Crystal record: Mn3FeAg2Al6 (I4mm)

This crystal was built from Fe2AgAl3 (P4/mmm) by replacing 75% of the Fe by Mn in an ordered pattern.

We optimised the atoms and lattice with plane-wave PBEsol, keeping the symmetry. For comparison we relaxed it with the machine-learned potential PET-OMat-S.

Computing times, on virtual CPUs of a shared AMD EPYC server
Method | k-points | One run
PBEsol | 8×8×8 | 2.9 min on 1 CPU
r2SCAN | 8×8×8 | 2.6 min on 1 CPU
PET-OMat-S | n/a | under 1 s on 1 CPU
PBEsol+DMFT (w2dynamics) | 10×10×10 | not given
One run is the wall time to compute the 12-atom cell from scratch, at fixed geometry with those k-points, plus any analysis of its bands, orbitals and charges, which differs between methods. DMFT's k-points and times are for primitive cells, which can have fewer atoms, and one run covers its bands and all the iterations of its loop.

The formation energy's elemental references include antiferromagnetic fcc Mn. The density of states is a broadened average over interpolated bands, and can be 20% or more from the value at the Fermi level itself. Bulk Mn3FeAg2Al6 was computed with parallel spins. At its relaxed geometry under PBEsol, the lower of two antiparallel starts ends within 15 meV per magnetic atom, so the true order is left open.

Property | PBEsol | PET-OMat-S
Formation energy (eV/atom) | −0.212 | −0.225
Spin moment per atom (μB) | 0.54 | n/a
Volume per atom (Å³) | 13.51 | 14.10
Bulk modulus (GPa) | 132 | 116
Density of states within 0.4 eV of E_F (states/eV per atom) | 0.62 | n/a

It has no band gap in PBEsol, and the states at the Fermi level are mainly Mn d and Fe d. Dynamical mean-field theory (PBEsol+DMFT in w2dynamics; U = 6.6 eV and J = 0.82 eV on Fe d; U = 6 eV and J = 0.76 eV on Mn d) describes the paramagnet at 600 K. Such results depend on U and J. The paramagnet is a bad metal, in which d electrons of Mn scatter too strongly to form quasiparticles, so it has no mass enhancement. It has unscreened d moments of up to 2.2 μB.

At 0 K, PBEsol finds no imaginary vibration at the zone centre. Its PBEsol energy of mixing from Fe2AgAl3 and Mn2AgAl3 in the P4/mmm structure is +10 meV/atom.

data_Mn3FeAg2Al6
_symmetry_space_group_name_H-M 'I4mm'
_symmetry_Int_Tables_number 107
_cell_length_a 3.959
_cell_length_b 3.959
_cell_length_c 20.693
_cell_angle_alpha 90
_cell_angle_beta 90
_cell_angle_gamma 90
loop_
_atom_site_label
_atom_site_fract_x
_atom_site_fract_y
_atom_site_fract_z
Al1 0 0.5 0.2529
Al2 0 0.5 0.0975
Al3 0 0.5 0.3996
Mn1 0 0 0.1741
Mn2 0 0 0.6742
Fe1 0 0 0.3275
Mn3 0 0 0.8272
Ag1 0 0 0.9971
Ag2 0 0 0.5